Relaxed structures: YAlO2S

The amount of Ca in YAlO2S was varied, by putting it in place of one Y atom in cells of 40 and 20 atoms. In each cell the atoms and the lattice relaxed.

YAlO2S (P4mm), relaxed in r2SCAN+rVV10:
{"group": "P4mm", "cell": {"a": 3.642, "c": 5.457}, "sites": [["Al", "1b", 0.5, 0.5, 0.3478], ["O", "2c", 0, 0.5, 0.253], ["S", "1b", 0.5, 0.5, 0.7657], ["Y", "1a", 0, 0, 0.005]]}

Ca substituting for Y in YAlO2S (P4mm), 12.5% Ca, relaxed in r2SCAN:
{"group": "I4mm", "cell": {"a": 10.315, "c": 11.026}, "sites": [["Al", "8d", 0, 0.2467, 0.8267], ["Al", "8d", 0, 0.251, 0.3267], ["Ca", "2a", 0, 0, 0.9986], ["O", "8c", 0.1252, 0.1252, 0.3738], ["O", "8c", 0.127, 0.127, 0.8707], ["O", "16e", 0.1244, 0.3753, 0.8746], ["S", "8d", 0, 0.2497, 0.6176], ["S", "8d", 0, 0.2533, 0.1196], ["Y", "2a", 0, 0, 0.4953], ["Y", "4b", 0, 0.5, 0.4964], ["Y", "8c", 0.2483, 0.2483, 0.9946]]}

Ca substituting for Y in YAlO2S (P4mm), 12.5% Ca, relaxed in PBEsol:
{"group": "I4mm", "cell": {"a": 10.294, "c": 10.927}, "sites": [["Al", "8d", 0, 0.247, 0.8272], ["Al", "8d", 0, 0.251, 0.327], ["Ca", "2a", 0, 0, 0.999], ["O", "8c", 0.1252, 0.1252, 0.3741], ["O", "8c", 0.1271, 0.1271, 0.8712], ["O", "16e", 0.1243, 0.3753, 0.875], ["S", "8d", 0, 0.2496, 0.6158], ["S", "8d", 0, 0.2536, 0.1176], ["Y", "2a", 0, 0, 0.4959], ["Y", "4b", 0, 0.5, 0.4973], ["Y", "8c", 0.2485, 0.2485, 0.9954]]}

Ca substituting for Y in YAlO2S (P4mm), 12.5% Ca, relaxed in r2SCAN+rVV10:
{"group": "I4mm", "cell": {"a": 10.294, "c": 10.984}, "sites": [["Al", "8d", 0, 0.2468, 0.8268], ["Al", "8d", 0, 0.2509, 0.3267], ["Ca", "2a", 0, 0, 0.9989], ["O", "8c", 0.1252, 0.1252, 0.3737], ["O", "8c", 0.127, 0.127, 0.8706], ["O", "16e", 0.1244, 0.3753, 0.8744], ["S", "8d", 0, 0.2497, 0.6174], ["S", "8d", 0, 0.2532, 0.1192], ["Y", "2a", 0, 0, 0.4958], ["Y", "4b", 0, 0.5, 0.4968], ["Y", "8c", 0.2483, 0.2483, 0.9951]]}

Ca substituting for Y in YAlO2S (P4mm), 25% Ca, relaxed in r2SCAN:
{"group": "I4mm", "cell": {"a": 7.288, "c": 11.109}, "sites": [["Al", "8c", 0.2467, 0.2467, 0.1726], ["Ca", "2a", 0, 0, 0.0026], ["O", "8d", 0, 0.2484, 0.6254], ["O", "8d", 0, 0.2542, 0.1282], ["S", "8c", 0.2474, 0.2474, 0.38], ["Y", "2a", 0, 0, 0.5059], ["Y", "4b", 0, 0.5, 0.0078]]}

Ca substituting for Y in YAlO2S (P4mm), 25% Ca, relaxed in PBEsol:
{"group": "I4mm", "cell": {"a": 7.274, "c": 11.004}, "sites": [["Al", "8c", 0.247, 0.247, 0.1722], ["Ca", "2a", 0, 0, 0.0021], ["O", "8d", 0, 0.2483, 0.6252], ["O", "8d", 0, 0.2544, 0.1276], ["S", "8c", 0.247, 0.247, 0.382], ["Y", "2a", 0, 0, 0.5048], ["Y", "4b", 0, 0.5, 0.007]]}

Ca substituting for Y in YAlO2S (P4mm), 25% Ca, relaxed in r2SCAN+rVV10:
{"group": "I4mm", "cell": {"a": 7.273, "c": 11.066}, "sites": [["Al", "8c", 0.2468, 0.2468, 0.1725], ["Ca", "2a", 0, 0, 0.0022], ["O", "8d", 0, 0.2484, 0.6256], ["O", "8d", 0, 0.2541, 0.1282], ["S", "8c", 0.2475, 0.2475, 0.3803], ["Y", "2a", 0, 0, 0.5056], ["Y", "4b", 0, 0.5, 0.0073]]}
